Relaxed structures: InGaSSe

In a sheet of InGaSSe, every In atom was replaced by Li, K or Tl. Each began in the structure of InGaSSe, and the atoms and the in-plane lattice relaxed within its symmetry.

A sheet of LiGaSSe, unstable to distortion according to a learned potential, relaxed in PBE (GPAW):
4
Lattice="3.4862 0 0 -1.7431 3.0192 0 0 0 17.9102" pbc="T T F"
Se 0 2.013 6.101
Li 1.743 1.006 7.732
Ga 1.743 1.006 10.579
S 0 2.013 11.788

A sheet of LiGaSSe, unstable to distortion according to a learned potential, relaxed in PBEsol (VASP):
4
Lattice="3.362 0 0 -1.681 2.9116 0 0 0 17.9102" pbc="T T F"
Se 0 1.941 6.063
Li 1.681 0.971 7.774
Ga 1.681 0.971 10.571
S 0 1.941 11.792

A sheet of KGaSSe, unstable to distortion according to a learned potential, relaxed in PBE (GPAW):
4
Lattice="3.6278 0 0 -1.8139 3.1417 0 0 0 18.5896" pbc="T T F"
Se 0 2.094 5.577
K 1.814 1.047 7.979
Ga 1.814 1.047 11.455
S 0 2.094 12.601

A sheet of KGaSSe, unstable to distortion according to a learned potential, relaxed in PBEsol (VASP):
4
Lattice="3.4978 0 0 -1.7489 3.0292 0 0 0 18.5896" pbc="T T F"
Se 0 2.019 5.591
K 1.749 1.01 8.015
Ga 1.749 1.01 11.423
S 0 2.019 12.583

A sheet of LiGaSSe, held on the lattice of InGaSSe, relaxed in PBEsol (VASP):
4
Lattice="3.7689 0 0 -1.8844 3.2639 0 0 0 18.037" pbc="T T F"
Li 1.884 1.088 7.102
Se 0 2.176 8.078
Ga 1.884 1.088 10.069
S 0 2.176 11.24
